Trigonal Ta4HfNbC2N4 from first principles

Ta4HfNbC2N4 was derived from Ta2NbCN2 (P3m1; itself made from TaN by substitution) by replacing 50% of the Nb by V in an ordered pattern, then replacing V by Hf.

Structure relaxed by PBE in the program VASP. Relaxed separately: the machine-learned potential MACE-MPA-0.

Computing times, on virtual CPUs of a shared server
Method | k-points | One run
PBE (VASP) | 13×13×2 | 4.1 min on 2 CPUs
rSCAN (VASP) | 13×13×2 | 6.8 min on 4 CPUs
MACE-MPA-0 | n/a | under 1 s on 1 CPU
One run is the wall time to compute the 12-atom cell from scratch, at fixed geometry with those k-points, plus any analysis of its bands, orbitals and charges, which differs between methods.

The density of states is a broadened average over interpolated bands, and can be 20% or more from the value at the Fermi level itself. The formation energy's elemental references include diamond-cubic C.

The crystal is trigonal (P3m1). Its primitive cell in extended XYZ format, in Å:
12
Lattice="3.0091 0 0 -1.5046 2.606 0 0 0 17.3373" pbc="T T T"
C 0 0 2.811
C 0 0 11.564
N 0 0 17.275
N 0 0 8.664
N 0 0 5.876
N 0 0 14.481
Hf 0 1.737 4.318
Nb 0 1.737 12.986
Ta 0 1.737 1.442
Ta 0 1.737 10.151
Ta 0 1.737 7.25
Ta 0 1.737 15.875

Method | Formation energy (eV/atom) | Volume per atom (Å³) | Bulk modulus (GPa) | Density of states within 0.4 eV of E_F (states/eV per atom)
PBE | −0.871 | 11.33 | n/a | 0.46
MACE-MPA-0 | −0.810 | 11.21 | 312 | n/a

It has no band gap in PBE.

At 0 K, MACE-MPA-0 finds no imaginary vibration in a supercell of 48 atoms.